Relaxed structures: In2AlN3

The amount of Si in In2AlN3 was varied, by putting it in place of one N atom (site 2 of 6) in cells of 48, 24 and 12 atoms. In each cell the atoms and the lattice relaxed.

In2AlN3 (Cm), relaxed in r2SCAN+D3(BJ)-ATM (our DFT code):
{"group": "Cm", "cell": {"a": 17.646, "b": 3.37, "c": 5.501, "beta": 90.18}, "sites": [["Al", "2a", 0.06, 0.5, 0.9966], ["Al", "2a", 0.217, 0, 0.9968], ["In", "2a", 0.1115, 0, 0.4967], ["In", "2a", 0.2738, 0.5, 0.4984], ["In", "2a", 0.388, 0.5, 0.001], ["In", "2a", 0.4488, 0, 0.498], ["N", "2a", 0.0581, 0.5, 0.6557], ["N", "2a", 0.1113, 0, 0.0974], ["N", "2a", 0.2212, 0, 0.6566], ["N", "2a", 0.2654, 0.5, 0.102], ["N", "2a", 0.3875, 0.5, 0.6128], ["N", "2a", 0.4574, 0, 0.108]]}

In2AlN3 (Cm), relaxed in PBE (SIESTA):
{"group": "Cm", "cell": {"a": 17.925, "b": 3.426, "c": 5.591, "beta": 90.2}, "sites": [["Al", "2a", 0.2833, 0.5, 0.0026], ["Al", "2a", 0.4397, 0, 0.0029], ["In", "2a", 0.051, 0.5, 0.5021], ["In", "2a", 0.1118, 0, 0.9996], ["In", "2a", 0.2266, 0, 0.502], ["In", "2a", 0.3884, 0.5, 0.5027], ["N", "2a", 0.0422, 0.5, 0.8921], ["N", "2a", 0.1126, 0, 0.3883], ["N", "2a", 0.2352, 0, 0.8985], ["N", "2a", 0.2788, 0.5, 0.3425], ["N", "2a", 0.3887, 0.5, 0.9032], ["N", "2a", 0.4418, 0, 0.3435]]}

Si substituting for N (site 2 of 6) in In2AlN3 (Cm), 4.17% Si, spin-polarized, relaxed in r2SCAN (our DFT code):
48
Lattice="-0.0114 -6.7649 -5.6157 -0.0159 -6.7668 5.6179 -8.8992 5.0568 0.003" pbc="T T T"
In -3.974 -6.737 -2.85
In -4.09 -3.412 -2.852
In -0.902 -5.033 -2.844
In -0.989 -8.476 -2.696
In -6.928 -5.118 -2.71
In -6.915 -1.681 -2.707
N -1.988 -6.708 -2.168
N -2.11 -3.432 -2.168
N -4.893 -8.408 -1.908
N -4.966 -5.1 -1.923
N -7.898 -3.396 -1.919
N -4.942 -1.701 -1.928
N -7.878 0.046 -1.921
In -2.054 -10.211 -0.053
Al -5.01 -1.696 -0.051
Al -5.06 -8.452 -0.011
Al -7.859 -6.827 -0.03
In -2.033 -6.715 -0.039
Al -5.026 -5.08 -0.049
Al -7.876 -3.39 -0.026
In -1.982 -3.357 -0.01
Al -7.843 0.035 -0.024
In -1.953 -0.035 -0.016
Al -5.057 1.675 -0.01
N -6.922 -5.121 0.434
N -6.903 -1.658 0.437
Al -7.821 3.374 0.401
N -0.858 -8.467 0.462
N -0.776 -11.851 0.605
N -4.22 -10.163 0.564
N -4.19 -6.758 0.591
N -0.762 -5.063 0.602
N -4.186 -3.389 0.585
N -4.155 -0.009 0.568
N -6.911 -8.435 0.697
N -6.9 1.652 0.693
N -0.801 -1.699 0.782
In -1.157 -8.509 2.604
In -6.818 -5.219 2.59
In -6.742 -1.577 2.614
In -4.043 -6.772 2.794
In -0.906 -5.126 2.766
In -4.055 -3.397 2.803
N -2.057 -6.767 3.446
N -2.033 -3.459 3.432
N -4.987 -5.099 3.707
Si -7.941 -3.366 3.729
N -7.882 -0.074 3.692

Si substituting for N (site 2 of 6) in In2AlN3 (Cm), 4.17% Si, spin-polarized, relaxed in PBEsol (our DFT code) (doubtful):
48
Lattice="-0.0154 -6.776 -5.6167 -0.0282 -6.7768 5.6177 -8.8426 5.0538 0.01" pbc="T T T"
In -3.968 -6.757 -2.857
In -4.058 -3.421 -2.857
In -0.907 -5.053 -2.846
In -0.999 -8.495 -2.7
In -6.887 -5.129 -2.704
In -6.869 -1.7 -2.703
N -1.988 -6.726 -2.166
N -2.077 -3.429 -2.165
N -4.887 -8.426 -1.913
N -4.925 -5.107 -1.921
N -7.855 -3.409 -1.916
N -4.896 -1.708 -1.928
N -7.835 0.012 -1.914
In -2.056 -10.228 -0.055
Al -5.042 -8.473 -0.008
Al -7.824 -6.844 -0.023
In -2.029 -6.729 -0.041
Al -4.994 -5.094 -0.041
Al -7.827 -3.405 -0.015
In -1.975 -3.365 -0.01
Al -4.976 -1.704 -0.045
Al -7.8 0.023 -0.016
In -1.942 -0.035 -0.011
Al -5.027 1.673 -0.004
N -6.889 -5.141 0.44
N -6.867 -1.669 0.442
Al -7.772 3.369 0.431
N -0.866 -8.484 0.466
N -0.797 -11.87 0.609
N -4.207 -10.186 0.566
N -4.17 -6.779 0.595
N -0.776 -5.074 0.606
N -4.16 -3.4 0.587
N -4.126 -0.012 0.567
N -6.885 -8.455 0.708
N -6.861 1.64 0.705
N -0.81 -1.705 0.78
In -1.145 -8.526 2.595
In -6.824 -5.255 2.591
In -6.74 -1.566 2.614
In -4.028 -6.786 2.789
In -0.918 -5.126 2.763
In -4.055 -3.402 2.795
N -2.039 -3.463 3.435
N -2.034 -6.787 3.451
N -4.978 -5.109 3.7
N -7.848 -0.057 3.699
Si -7.863 -3.379 3.753

Si substituting for N (site 2 of 6) in In2AlN3 (Cm), 8.33% Si, spin-polarized, relaxed in r2SCAN (our DFT code):
24
Lattice="-0.012 3.3578 -5.7196 0.0238 3.3644 5.7235 9.0447 1.6963 0.0294" pbc="T T T"
In 2.167 3.31 -2.936
In 4.921 5.027 -2.876
In 8.121 3.369 -2.709
N 6.906 5.034 -2.202
N 1.093 1.688 -1.945
N 4.03 3.343 -1.912
Si 0.805 5.058 -1.92
In 7.035 5.133 -0.06
In 7.017 1.615 -0.05
Al 1.103 1.689 -0.004
Al 3.962 3.372 -0.014
Al 3.967 6.733 -0.024
Al 1.086 5.046 0.347
N 8.227 3.373 0.427
N 4.823 1.685 0.614
N 2.087 3.376 0.608
N 4.837 5.059 0.604
N 2.09 6.725 0.603
N 8.256 6.736 0.855
In 7.844 3.343 2.555
In 2.215 3.418 2.803
In 5.011 5.081 2.827
N 6.979 5.043 3.529
N 4.102 3.406 3.795

Si substituting for N (site 2 of 6) in In2AlN3 (Cm), 8.33% Si, spin-polarized, relaxed in PBEsol (our DFT code):
24
Lattice="-0.0123 3.356 -5.7119 0.0266 3.3647 5.717 9.0095 1.6992 0.0322" pbc="T T T"
In 2.149 3.316 -2.923
In 4.902 5.027 -2.879
In 8.086 3.369 -2.705
N 6.886 5.04 -2.199
N 1.086 1.687 -1.946
N 4.019 3.343 -1.913
Si 0.792 5.062 -1.898
In 6.989 1.613 -0.052
In 7.009 5.138 -0.062
Al 1.1 1.689 0
Al 3.954 3.372 -0.01
Al 3.959 6.732 -0.019
N 8.187 3.375 0.424
Al 1.088 5.048 0.37
N 4.812 1.685 0.614
N 2.08 3.373 0.612
N 4.828 5.058 0.604
N 2.085 6.728 0.61
N 8.217 6.736 0.856
In 7.814 3.344 2.541
In 2.202 3.42 2.805
In 4.991 5.081 2.817
N 6.958 5.04 3.525
N 4.092 3.406 3.787

Si substituting for N (site 2 of 6) in In2AlN3 (Cm), 16.7% Si, relaxed in r2SCAN (our DFT code):
12
Lattice="0 3.3356 0 -0.0435 0 -5.8921 -9.2886 1.6678 -0.0694" pbc="T T T"
Al -8.196 3.336 -5.574
N -7.143 1.668 -5.304
N -0.912 1.668 -5.272
N -4.37 3.336 -5.321
In -6.889 1.668 -3.151
In -1.245 1.668 -3.143
In -4.21 3.336 -3.05
N -2.264 3.336 -2.307
N -5.082 1.668 -2.016
Si -8.399 3.336 -2.029
In -2.086 3.336 -0.154
Al -5.206 1.668 -0.097

Si substituting for N (site 2 of 6) in In2AlN3 (Cm), 16.7% Si, relaxed in PBEsol (our DFT code):
12
Lattice="0 3.3306 0 -0.0494 0 -5.8753 -9.262 1.6653 -0.0788" pbc="T T T"
Al -8.177 3.331 -5.539
N -7.124 1.665 -5.294
N -0.919 1.665 -5.268
N -4.352 3.331 -5.313
In -6.877 1.665 -3.14
In -1.249 1.665 -3.144
In -4.203 3.331 -3.06
N -2.261 3.331 -2.308
N -5.065 1.665 -2.022
Si -8.39 3.331 -2.017
In -2.081 3.331 -0.163
Al -5.184 1.665 -0.101

Si substituting for N (site 2 of 6) in In2AlN3 (Cm), 16.7% Si, relaxed in r2SCAN+D3(BJ)-ATM (our DFT code):
12
Lattice="0 3.3245 0 -0.0452 0 -5.8789 -9.2633 1.6622 -0.0721" pbc="T T T"
Al -8.176 3.324 -5.562
N -7.125 1.662 -5.294
N -0.911 1.662 -5.262
N -4.359 3.324 -5.31
In -6.871 1.662 -3.146
In -1.242 1.662 -3.138
In -4.2 3.324 -3.048
N -2.26 3.324 -2.302
N -5.069 1.662 -2.012
Si -8.378 3.324 -2.025
In -2.083 3.324 -0.155
Al -5.192 1.662 -0.098

Si substituting for N (site 2 of 6) in In2AlN3 (Cm), 16.7% Si, relaxed in PBE (SIESTA):
12
Lattice="0 3.3848 0 -0.039 0 -5.9769 -9.4148 1.6924 -0.0624" pbc="T T T"
Al -8.287 3.385 -5.644
N -7.233 1.692 -5.38
N -0.904 1.692 -5.356
N -4.433 3.385 -5.396
In -6.994 1.692 -3.182
In -1.256 1.692 -3.197
In -4.275 3.385 -3.089
N -2.291 3.385 -2.349
N -5.152 1.692 -2.035
Si -8.521 3.385 -2.039
In -2.111 3.385 -0.158
Al -5.278 1.692 -0.086
